Relaxed structures: NaYBi6

A uniaxial stress strained NaYBi6 along [001]. Positive strain is tensile. The atoms and the rest of the lattice relaxed, so that the only stress is the imposed one.

NaYBi6 (P4/mmm), +0.75% uniaxial strain along [001], relaxed in PBEsol (GPAW):
{"group": "P4/mmm", "cell": {"a": 4.802, "c": 10.062}, "sites": [["Bi", "1c", 0.5, 0.5, 0], ["Bi", "1d", 0.5, 0.5, 0.5], ["Bi", "4i", 0, 0.5, 0.2483], ["Na", "1b", 0, 0, 0.5], ["Y", "1a", 0, 0, 0]]}

NaYBi6 (P4/mmm), +1.5% uniaxial strain along [001], relaxed in PBEsol (GPAW):
{"group": "P4/mmm", "cell": {"a": 4.788, "c": 10.137}, "sites": [["Bi", "1c", 0.5, 0.5, 0], ["Bi", "1d", 0.5, 0.5, 0.5], ["Bi", "4i", 0, 0.5, 0.2482], ["Na", "1b", 0, 0, 0.5], ["Y", "1a", 0, 0, 0]]}

NaYBi6 (P4/mmm), +2.25% uniaxial strain along [001], relaxed in PBEsol (GPAW):
{"group": "P4/mmm", "cell": {"a": 4.774, "c": 10.212}, "sites": [["Bi", "1c", 0.5, 0.5, 0], ["Bi", "1d", 0.5, 0.5, 0.5], ["Bi", "4i", 0, 0.5, 0.2481], ["Na", "1b", 0, 0, 0.5], ["Y", "1a", 0, 0, 0]]}

NaYBi6 (P4/mmm), +2.25% uniaxial strain along [001], other dimensions held, relaxed in PBEsol (GPAW):
{"group": "P4/mmm", "cell": {"a": 4.818, "c": 10.212}, "sites": [["Bi", "1c", 0.5, 0.5, 0], ["Bi", "1d", 0.5, 0.5, 0.5], ["Bi", "4i", 0, 0.5, 0.2475], ["Na", "1b", 0, 0, 0.5], ["Y", "1a", 0, 0, 0]]}
